Monoclinic Sn2Pb3Si3 from first principles

This crystal was modelled from Sn2Ge3Si3 (Cm; itself made from Ge by substitution) by replacing Ge by Pb.

How was it computed?
The geometry is from r2SCAN (VASP, 520 eV cutoff) under symmetry constraints. Values from the machine-learned potential PET-OMat-S follow a separate relaxation.

Computing times, on virtual CPUs of a shared Intel Xeon server
Method | k-points | One run
r2SCAN (VASP) | 10×10×6 | not given
r2SCAN (GPAW) | 10×10×6 | 19 min on 8 CPUs
rSCAN (GPAW) | 10×10×6 | 18 min on 8 CPUs
PET-OMat-S | n/a | under 1 s on 1 CPU
One run is the wall time to compute the 8-atom cell from scratch, at fixed geometry with those k-points, plus any analysis of its bands, orbitals and charges, which differs between methods.

A machine-learned potential finds that this structure, once disturbed, distorts and gains at least 62 meV per atom. The density of states is a broadened average over interpolated bands, and can be 20% or more from the value at the Fermi level itself.

Where are the atoms?
The crystal is monoclinic, Cm (No. 8), with a = 15.001 Å, b = 4.366 Å, c = 7.688 Å, β = 99.4°. Its sites are Si 2a (0.5619, 0, 0.216), 2a (0.5135, 0, 0.500), 2a (0.0546, 0, 0.658); Pb 2a (0.0071, 0, 0.005), 2a (0.3317, 0, 0.437), 2a (0.2348, 0, 0.735); Sn 2a (0.7371, 0, 0.254), 2a (0.8092, 0, 0.945).

What does the calculation predict?
Property | r2SCAN | PET-OMat-S
Formation energy (eV/atom) | 0.324 | 0.337
Volume per atom (Å³) | 31.04 | 31.83
Density of states at E_F (states/eV per atom) | 0.21 | n/a

It has no band gap in r2SCAN.

What is known of its stability?
At 0 K, PET-OMat-S finds a vibration that is very soft or unstable. In r2SCAN it is unstable against its elements.